Relaxed structures: MoWO6

In MoWO6, one W atom in 4 was replaced by V or Nb. All runs used one cell of 32 atoms, in which the atoms and the lattice relaxed.

V substituting for W in MoWO6 (P4mm), 1 in 4, spin-polarized, relaxed in r2SCAN (VASP):
{"group": "I4mm", "cell": {"a": 10.53, "c": 8.085}, "sites": [["Mo", "8c", 0.2456, 0.2456, 0.7905], ["O", "2a", 0, 0, 0.0019], ["O", "2a", 0, 0, 0.5078], ["O", "4b", 0, 0.5, 0.4916], ["O", "8c", 0.1237, 0.1237, 0.7491], ["O", "8c", 0.1261, 0.1261, 0.2569], ["O", "8c", 0.2463, 0.2463, 0.0016], ["O", "16e", 0.125, 0.3747, 0.747], ["V", "2a", 0, 0, 0.7076], ["W", "2a", 0, 0, 0.2155], ["W", "4b", 0, 0.5, 0.2077]]}

Nb substituting for W in MoWO6 (P4mm), 1 in 4, relaxed in r2SCAN (VASP):
{"group": "I4mm", "cell": {"a": 10.636, "c": 8.054}, "sites": [["Mo", "8c", 0.2494, 0.2494, 0.9597], ["Nb", "2a", 0, 0, 0.0428], ["O", "2a", 0, 0, 0.2629], ["O", "2a", 0, 0, 0.7529], ["O", "4b", 0, 0.5, 0.2524], ["O", "8c", 0.1257, 0.1257, 0.5031], ["O", "8c", 0.1291, 0.1291, 0.0003], ["O", "8c", 0.2492, 0.2492, 0.2479], ["O", "16e", 0.124, 0.3745, 0.4984], ["W", "2a", 0, 0, 0.5357], ["W", "4b", 0, 0.5, 0.035]]}
